IrPdGe (P63/mmc)

IrPdGe was derived from PtNiGe (P63/mmc; itself made from Ni2Si by substitution) by replacing Pt by Ir, then replacing Ni by Pd.

How was it computed?
Structure relaxed by PBEsol in the program VASP. Relaxed separately: the machine-learned potential MACE-MPA-0.

Computing times, on virtual CPUs of a shared server
Method | k-points | One run
PBEsol (VASP) | 11×11×7 | 2.8 min on 1 CPU
rSCAN (VASP) | 11×11×7 | 5.2 min on 2 CPUs
MACE-MPA-0 | n/a | 1 s on 1 CPU
One run is the wall time to compute the 6-atom cell from scratch, at fixed geometry with those k-points, plus any analysis of its bands, orbitals and charges, which differs between methods.

A machine-learned potential finds that this structure, once disturbed, distorts and gains at least 152 meV per atom. The density of states is a broadened average over interpolated bands, and can be 20% or more from the value at the Fermi level itself.

Where are the atoms?
The crystal is hexagonal (P63/mmc). Its primitive cell in POSCAR format:
IrPdGe
1.0
4.2297 0 0
-2.1149 3.663 0
0 0 5.5494
Pd Ge Ir
2 2 2
Direct
0.3333 0.6667 0.25
0.6667 0.3333 0.75
0.6667 0.3333 0.25
0.3333 0.6667 0.75
0 0 0.5
0 0 0

What is known of its stability?
At 0 K, MACE-MPA-0 finds it unstable against strain.

What does the calculation predict?
Property | Method and value
Formation energy (eV/atom) | PBEsol gives −0.117, MACE-MPA-0 gives −0.093
Volume per atom (Å³) | PBEsol gives 14.33, MACE-MPA-0 gives 14.66
Density of states at E_F (states/eV per atom) | PBEsol gives 0.54

It has no band gap in PBEsol, and the states at the Fermi level are mainly Ir d and Pd d.